Crystal record: HfTi2S3Se3 (P3m1)

HfTi2S3Se3 was built from HfSn2S3Se3 (P3m1; itself made from SnSe2 by substitution) by replacing Sn by Ti.

r2SCAN+D3(BJ): meta-GGA DFT (our DFT code), gave the structure
HSE06+D3(BJ): hybrid DFT (our DFT code), at the r2SCAN+D3(BJ) geometry
rVV10: plane-wave DFT (our DFT code), relaxed for itself

Computing times, on virtual CPUs of a shared AMD EPYC server
Method | k-points | One run
r2SCAN+D3(BJ) (our DFT code) | 9×9×2 | 65 s on 1 CPU
r2SCAN+D3(BJ) (VASP) | 9×9×2 | not given
rVV10 (our DFT code) | 9×9×2 | 68 s on 1 CPU
r2SCAN+rVV10 (VASP) | 9×9×2 | not given
HSE06+D3(BJ) (our DFT code) | 9×9×2 | 74 s on 6 CPUs
PBEsol+DMFT (w2dynamics) | 12×12×2 | not given
One run is the wall time to compute the 9-atom cell from scratch, at fixed geometry with those k-points, plus any analysis of its bands, orbitals and charges, which differs between methods. DMFT's k-points and times are for primitive cells, which can have fewer atoms, and one run covers its bands and all the iterations of its loop.

The formation energy's elemental references include the S8 molecule. The density of states is a broadened average over interpolated bands, and can be 20% or more from the value at the Fermi level itself.

Property | Method and value
Band gap (eV) | r2SCAN+D3(BJ) gives 0.14, HSE06+D3(BJ) gives 0.57, rVV10 gives 0.00
Formation energy (eV/atom) | r2SCAN+D3(BJ) gives −1.520, rVV10 gives −1.323
Volume per atom (Å³) | r2SCAN+D3(BJ) gives 21.62, rVV10 gives 22.17
Bulk modulus (GPa) | rVV10 gives 38
Density of states at E_F (states/eV per atom) | rVV10 gives 0.21
Shear modulus (GPa) | rVV10 gives 24

Dynamical mean-field theory (PBEsol+DMFT in w2dynamics; U = 3.7 eV and J = 0.57 eV on Ti d; a static U of 3 eV on S p and 3 eV on Se p) describes the paramagnet at 600 K. Such results depend on U and J, and some true Mott insulators stay metals. The paramagnet is a semimetal, or has a gap too narrow to survive at this temperature. It has no large unscreened d moment.

The crystal is trigonal (P3m1). Its primitive cell in JSON:
{"lattice_angstrom": [[3.5555, 0.0, 0.0], [-1.7778, 3.0792, 0.0], [0.0, 0.0, 17.7702]], "species": ["S", "S", "S", "Se", "Se", "Se", "Ti", "Ti", "Hf"], "fractional": [[0.6667, 0.3333, 0.2459], [0.3333, 0.6667, 0.0801], [0.6667, 0.3333, 0.5886], [0.3333, 0.6667, 0.4205], [0.6667, 0.3333, 0.9198], [0.3333, 0.6667, 0.749], [0.0, 0.0, 0.0074], [0.0, 0.0, 0.6615], [0.0, 0.0, 0.3272]]}